Relaxed structures: PbSe

In PbSe, every Pb atom was replaced by Ca, Zn, Ge or Sr. Each began in the structure of PbSe, and the atoms and the lattice relaxed within its symmetry.

PbSe (Fm-3m), relaxed in rev-vdW-DF2 (CP2K):
{"group": "Fm-3m", "cell": {"a": 6.24}, "sites": [["Pb", "4a", 0, 0, 0], ["Se", "4b", 0, 0, 0.5]]}

CaSe (Fm-3m), relaxed in rev-vdW-DF2 (CP2K):
{"group": "Fm-3m", "cell": {"a": 5.918}, "sites": [["Ca", "4a", 0, 0, 0], ["Se", "4b", 0, 0, 0.5]]}

ZnSe (Fm-3m), unstable to distortion according to a learned potential, relaxed in PBEsol (VASP):
{"group": "Fm-3m", "cell": {"a": 5.277}, "sites": [["Se", "4b", 0, 0, 0.5], ["Zn", "4a", 0, 0, 0]]}

ZnSe (Fm-3m), unstable to distortion according to a learned potential, relaxed in rev-vdW-DF2 (CP2K):
{"group": "Fm-3m", "cell": {"a": 5.362}, "sites": [["Se", "4b", 0, 0, 0.5], ["Zn", "4a", 0, 0, 0]]}

GeSe (Fm-3m), unstable to distortion according to a learned potential, relaxed in PBEsol (VASP):
{"group": "Fm-3m", "cell": {"a": 5.563}, "sites": [["Ge", "4a", 0, 0, 0], ["Se", "4b", 0, 0, 0.5]]}

GeSe (Fm-3m), unstable to distortion according to a learned potential, relaxed in rev-vdW-DF2 (CP2K):
{"group": "Fm-3m", "cell": {"a": 5.683}, "sites": [["Ge", "4a", 0, 0, 0], ["Se", "4b", 0, 0, 0.5]]}

SrSe (Fm-3m), relaxed in rev-vdW-DF2 (CP2K):
{"group": "Fm-3m", "cell": {"a": 6.265}, "sites": [["Se", "4b", 0, 0, 0.5], ["Sr", "4a", 0, 0, 0]]}

CaSe (Fm-3m), held on the lattice of PbSe, relaxed in LDA (GPAW):
{"group": "Fm-3m", "cell": {"a": 6.031}, "sites": [["Ca", "4a", 0, 0, 0], ["Se", "4b", 0, 0, 0.5]]}

CaSe (Fm-3m), held on the lattice of PbSe, relaxed in rev-vdW-DF2 (CP2K):
{"group": "Fm-3m", "cell": {"a": 6.239}, "sites": [["Ca", "4a", 0, 0, 0], ["Se", "4b", 0, 0, 0.5]]}
